Orthorhombic TiW3Si8 from first principles

This crystal was modelled from TaW3Si8 (Pmmm; itself made from WSi2 by substitution) by replacing Ta by Ti.

The geometry is from r2SCAN (500 eV cutoff) under symmetry constraints. Values from the hybrid HSE12s follow a separate relaxation.

Computing times, on virtual CPUs of a shared AMD EPYC server
Method | k-points | One run
r2SCAN | 9×5×4 | 60 s on 1 CPU
HSE12s | 9×5×4 | 59 s on 4 CPUs
One run is the wall time to compute the 12-atom cell from scratch, at fixed geometry with those k-points, plus any analysis of its bands, orbitals and charges, which differs between methods.

The resistivity is only the part that phonons cause in a perfect, ordered crystal, by the Boltzmann equation with harmonic phonons and no thermal expansion. In tests, half of 74 compounds measured 1.1 to 2 times r2SCAN's value, or 1.2 to 2.1 times PBEsol's, in part from their defects. A quarter measured more, carbides often several times as much, and a few about a third less than was computed. Spin-orbit coupling is left out, and can matter with W: in tests with Ta, W, Re, Ir and Pt, leaving it out put the resistivity 4 to 36% low. The mean over directions is the inverse of the mean conductivity, and is near a polycrystal's value. HSE12s tends to make a metal's bands too wide and its moments too large, so a GGA is often nearer to measurement. HSE12s is a refit of the screened hybrid HSE06, with more exact exchange of half the range.

{"space_group": "Pmmm (No. 47)", "abc_angstrom": [3.206, 6.422, 7.885], "angles": [90, 90, 90], "sites": [["Si", "2q", 0, 0, 0.3338], ["Si", "4v", 0.5, 0.2494, 0.1656], ["Si", "2r", 0, 0.5, 0.3344], ["Ti", "1e", 0, 0.5, 0], ["W", "1a", 0, 0, 0], ["W", "2p", 0.5, 0.2486, 0.5]]}

Property | Method and value
Formation energy (eV/atom) | r2SCAN gives −0.336
Volume per atom (Å³) | r2SCAN gives 13.53, HSE12s gives 13.40
Resistivity from phonons at 300 K (mean over directions), in μΩ cm | r2SCAN gives 18.2

It has no band gap in r2SCAN, and the states at the Fermi level are mainly W d, Ti d and Si p. It has none in HSE12s either. PBEsol in a DFT program disagrees on the formation energy, giving −0.482 eV/atom.

At 0 K, r2SCAN finds no imaginary vibration in a supercell of 192 atoms.